Mg2HfZrIr2Ga2 (P-4m2)

Mg2HfZrIr2Ga2 was modelled from MgHfRhGa (F-43m) by replacing 50% of the Hf by Zr in an ordered pattern, then rearranging the Mg and Zr atoms into a pattern of space group P-4m2, then replacing Rh by Ir.

How was it computed?
VASP relaxed the cell in r2SCAN, with PBE PAW potentials (Mg, Ga_d, Zr_sv, Hf_pv, Ir), a 450 eV cutoff, Gaussian smearing of 0.1 eV. That geometry also served for the hybrid HSE06 (VASP). A copy was also relaxed with PBEsol (GPAW).

Computing times, on virtual CPUs of a shared Intel Xeon server
Method | k-points | One run
r2SCAN (VASP) | 8×8×6 | not given
r2SCAN (GPAW) | 8×8×6 | 3.3 min on 8 CPUs
PBEsol (GPAW) | 8×8×6 | 83 s on 8 CPUs
revTPSS (VASP) | 8×8×6 | not given
HSE06 (VASP) | 8×8×6 | not given
One run is the wall time to compute the 8-atom cell from scratch, at fixed geometry with those k-points, plus any analysis of its bands, orbitals and charges, which differs between methods. HSE06 (VASP) takes its exact exchange from every second k-point along each axis.

A machine-learned potential finds that this structure, once disturbed, distorts and gains at least 38 meV per atom. HSE06 tends to make a metal's bands too wide and its moments too large, so a GGA is often nearer to measurement. The density of states is a broadened average over interpolated bands, and can be 20% or more from the value at the Fermi level itself.

Where are the atoms?
data_Mg2HfZrIr2Ga2
_symmetry_space_group_name_H-M 'P-4m2'
_symmetry_Int_Tables_number 115
_cell_length_a 4.498
_cell_length_b 4.498
_cell_length_c 6.709
_cell_angle_alpha 90
_cell_angle_beta 90
_cell_angle_gamma 90
loop_
_atom_site_label
_atom_site_fract_x
_atom_site_fract_y
_atom_site_fract_z
Mg1 0 0 0
Zr1 0.5 0.5 0.5
Ga1 0.5 0 0.2456
Ir1 0 0.5 0.2438
Mg2 0 0 0.5
Hf1 0.5 0.5 0

What does the calculation predict?
Property | r2SCAN | HSE06 | PBEsol
Formation energy (eV/atom) | −0.574 | n/a | −0.491
Volume per atom (Å³) | 16.96 | n/a | 16.79
Density of states at E_F (states/eV per atom) | 0.39 | 0.29 | 0.41

It has no band gap in r2SCAN. It has none in HSE06 either.

What is known of its stability?
At 0 K, the machine-learned potential PET-OMat-S finds it unstable, with imaginary vibration in a supercell of 64 atoms (down to 77i cm⁻¹).